Relaxed structures: Sn4SiGe3

Biaxial strain was applied to Sn4SiGe3 in the (0001) plane. Positive strain is tensile. Indices refer to the conventional cell of the ordered crystal (P3m1). The atoms and the rest of the lattice relaxed, so that the only stress is the imposed one.

Sn4SiGe3 (P3m1), relaxed in PBEsol (GPAW):
{"group": "P3m1", "cell": {"a": 4.286, "c": 14.153}, "sites": [["Ge", "1a", 0, 0, 0.0813], ["Ge", "1a", 0, 0, 0.9073], ["Ge", "1c", "2/3", "1/3", 0.8581], ["Si", "1a", 0, 0, 0.4055], ["Sn", "1a", 0, 0, 0.5872], ["Sn", "1b", "1/3", "2/3", 0.1447], ["Sn", "1b", "1/3", "2/3", 0.3455], ["Sn", "1c", "2/3", "1/3", 0.6706]]}

Sn4SiGe3 (P3m1), relaxed in LDA (CP2K):
{"group": "P3m1", "cell": {"a": 4.226, "c": 13.921}, "sites": [["Ge", "1a", 0, 0, 0.0816], ["Ge", "1a", 0, 0, 0.9076], ["Ge", "1c", "2/3", "1/3", 0.8568], ["Si", "1a", 0, 0, 0.4059], ["Sn", "1a", 0, 0, 0.5887], ["Sn", "1b", "1/3", "2/3", 0.145], ["Sn", "1b", "1/3", "2/3", 0.3456], ["Sn", "1c", "2/3", "1/3", 0.6688]]}

Sn4SiGe3 (P3m1), -1.5% biaxial strain in the (0001) plane, relaxed in PBEsol (GPAW):
{"group": "P3m1", "cell": {"a": 4.221, "c": 14.284}, "sites": [["Ge", "1a", 0, 0, 0.0806], ["Ge", "1a", 0, 0, 0.9083], ["Ge", "1c", "2/3", "1/3", 0.8572], ["Si", "1a", 0, 0, 0.406], ["Sn", "1a", 0, 0, 0.5857], ["Sn", "1b", "1/3", "2/3", 0.1459], ["Sn", "1b", "1/3", "2/3", 0.3446], ["Sn", "1c", "2/3", "1/3", 0.6717]]}

Sn4SiGe3 (P3m1), -1.5% biaxial strain in the (0001) plane, relaxed in LDA (CP2K):
{"group": "P3m1", "cell": {"a": 4.163, "c": 14.022}, "sites": [["Ge", "1a", 0, 0, 0.0808], ["Ge", "1a", 0, 0, 0.9083], ["Ge", "1c", "2/3", "1/3", 0.8564], ["Si", "1a", 0, 0, 0.4064], ["Sn", "1a", 0, 0, 0.5874], ["Sn", "1b", "1/3", "2/3", 0.1459], ["Sn", "1b", "1/3", "2/3", 0.3447], ["Sn", "1c", "2/3", "1/3", 0.6702]]}

Sn4SiGe3 (P3m1), +1.5% biaxial strain in the (0001) plane, relaxed in PBEsol (GPAW):
{"group": "P3m1", "cell": {"a": 4.35, "c": 14.038}, "sites": [["Ge", "1a", 0, 0, 0.082], ["Ge", "1a", 0, 0, 0.9064], ["Ge", "1c", "2/3", "1/3", 0.859], ["Si", "1a", 0, 0, 0.4048], ["Sn", "1a", 0, 0, 0.5885], ["Sn", "1b", "1/3", "2/3", 0.1435], ["Sn", "1b", "1/3", "2/3", 0.3462], ["Sn", "1c", "2/3", "1/3", 0.6695]]}

Sn4SiGe3 (P3m1), +1.5% biaxial strain in the (0001) plane, relaxed in LDA (CP2K):
{"group": "P3m1", "cell": {"a": 4.289, "c": 13.829}, "sites": [["Ge", "1a", 0, 0, 0.0823], ["Ge", "1a", 0, 0, 0.9071], ["Ge", "1c", "2/3", "1/3", 0.8573], ["Si", "1a", 0, 0, 0.4054], ["Sn", "1a", 0, 0, 0.5897], ["Sn", "1b", "1/3", "2/3", 0.1442], ["Sn", "1b", "1/3", "2/3", 0.3464], ["Sn", "1c", "2/3", "1/3", 0.6677]]}

Sn4SiGe3 (P3m1), +3% biaxial strain in the (0001) plane, relaxed in PBEsol (GPAW):
{"group": "P3m1", "cell": {"a": 4.414, "c": 13.934}, "sites": [["Ge", "1a", 0, 0, 0.0828], ["Ge", "1a", 0, 0, 0.9058], ["Ge", "1c", "2/3", "1/3", 0.8596], ["Si", "1a", 0, 0, 0.4041], ["Sn", "1a", 0, 0, 0.5896], ["Sn", "1b", "1/3", "2/3", 0.1426], ["Sn", "1b", "1/3", "2/3", 0.3472], ["Sn", "1c", "2/3", "1/3", 0.6683]]}

Sn4SiGe3 (P3m1), +3% biaxial strain in the (0001) plane, relaxed in LDA (CP2K):
{"group": "P3m1", "cell": {"a": 4.353, "c": 13.743}, "sites": [["Ge", "1a", 0, 0, 0.083], ["Ge", "1a", 0, 0, 0.9065], ["Ge", "1c", "2/3", "1/3", 0.8579], ["Si", "1a", 0, 0, 0.4049], ["Sn", "1a", 0, 0, 0.5907], ["Sn", "1b", "1/3", "2/3", 0.1433], ["Sn", "1b", "1/3", "2/3", 0.3471], ["Sn", "1c", "2/3", "1/3", 0.6667]]}

Sn4SiGe3 (P3m1), +3% biaxial strain in the (0001) plane, other dimensions held, relaxed in PBEsol (GPAW):
{"group": "P3m1", "cell": {"a": 4.414, "c": 14.153}, "sites": [["Ge", "1a", 0, 0, 0.0822], ["Ge", "1a", 0, 0, 0.9066], ["Ge", "1c", "2/3", "1/3", 0.8586], ["Si", "1a", 0, 0, 0.405], ["Sn", "1a", 0, 0, 0.5889], ["Sn", "1b", "1/3", "2/3", 0.1433], ["Sn", "1b", "1/3", "2/3", 0.3468], ["Sn", "1c", "2/3", "1/3", 0.6686]]}

Sn4SiGe3 (P3m1), +3% biaxial strain in the (0001) plane, other dimensions held, relaxed in LDA (CP2K):
{"group": "P3m1", "cell": {"a": 4.353, "c": 13.921}, "sites": [["Ge", "1a", 0, 0, 0.0825], ["Ge", "1a", 0, 0, 0.9071], ["Ge", "1c", "2/3", "1/3", 0.8571], ["Si", "1a", 0, 0, 0.4055], ["Sn", "1a", 0, 0, 0.5902], ["Sn", "1b", "1/3", "2/3", 0.1438], ["Sn", "1b", "1/3", "2/3", 0.3468], ["Sn", "1c", "2/3", "1/3", 0.6669]]}
